Trigonal Ge5SSe2Te2 from first principles

This crystal was derived from Pb5SSe2Te2 (R-3m; itself made from PbSe by substitution) by replacing Pb by Ge.

How was it computed?
r2SCAN: meta-GGA DFT (our DFT code), gave the structure
HSE06: hybrid DFT (our DFT code), at the r2SCAN geometry
PBEsol: plane-wave DFT (our DFT code), relaxed for itself
PET-OMat-S: machine-learned potential, relaxed for itself

Computing times, on virtual CPUs of a shared AMD EPYC server
Method | k-points | One run
r2SCAN (our DFT code) | 7×7×7 | 90 s on 1 CPU
r2SCAN (VASP) | 7×7×7 | not given
PBEsol (our DFT code) | 7×7×7 | 56 s on 1 CPU
HSE06 (our DFT code) | 4×4×4 | 98 s on 2 CPUs
G0W0@r2SCAN (VASP) | 3×3×3 | not given
PET-OMat-S | n/a | under 1 s on 1 CPU
One run is the wall time to compute the 10-atom cell from scratch, at fixed geometry with those k-points, plus any analysis of its bands, orbitals and charges, which differs between methods.

A machine-learned potential finds that this structure, once disturbed, distorts and gains at least 27 meV per atom. Spin-orbit coupling is left out of the properties listed below, though the crystal holds Te. The formation energy's elemental references include the S8 molecule.

Where are the atoms?
The crystal is trigonal (R-3m). Its primitive cell in fractional coordinates:
a, b, c = 4.05, 4.05, 16.618 Å; α, β, γ = 97°, 97°, 60°
S 0 0 0
Se 0.3953 0.3953 0.1858
Se 0.6047 0.6047 0.8142
Te 0.203 0.203 0.609
Te 0.797 0.797 0.391
Ge 0.906 0.906 0.718
Ge 0.5 0.5 0.5
Ge 0.094 0.094 0.282
Ge 0.6963 0.6963 0.0888
Ge 0.3037 0.3037 0.9112

What does the calculation predict?
Property | r2SCAN | HSE06 | PBEsol | PET-OMat-S
Band gap (eV) | 0.10 | 0.30 | 0.00 | n/a
Formation energy (eV/atom) | −0.064 | n/a | −0.172 | −0.136
Volume per atom (Å³) | 23.37 | n/a | 22.60 | 23.86
Bulk modulus (GPa) | n/a | n/a | 63 | 51
Shear modulus (GPa) | n/a | n/a | 48 | 28
Debye temperature from elasticity (K) | n/a | n/a | 329 | 257

What is known of its stability?
The polar vibrations of monochalcogenides of Ge, Sn or Pb are sensitive to the pseudopotential, the basis and, with a narrow gap or none, the k-mesh. Under one functional, two programs can differ on them by tens of cm⁻¹, and even on whether the cell is stable, so a difference between methods needn't come from the functional. At 0 K, PBEsol finds it unstable, with imaginary vibration at the zone centre (down to 98i cm⁻¹).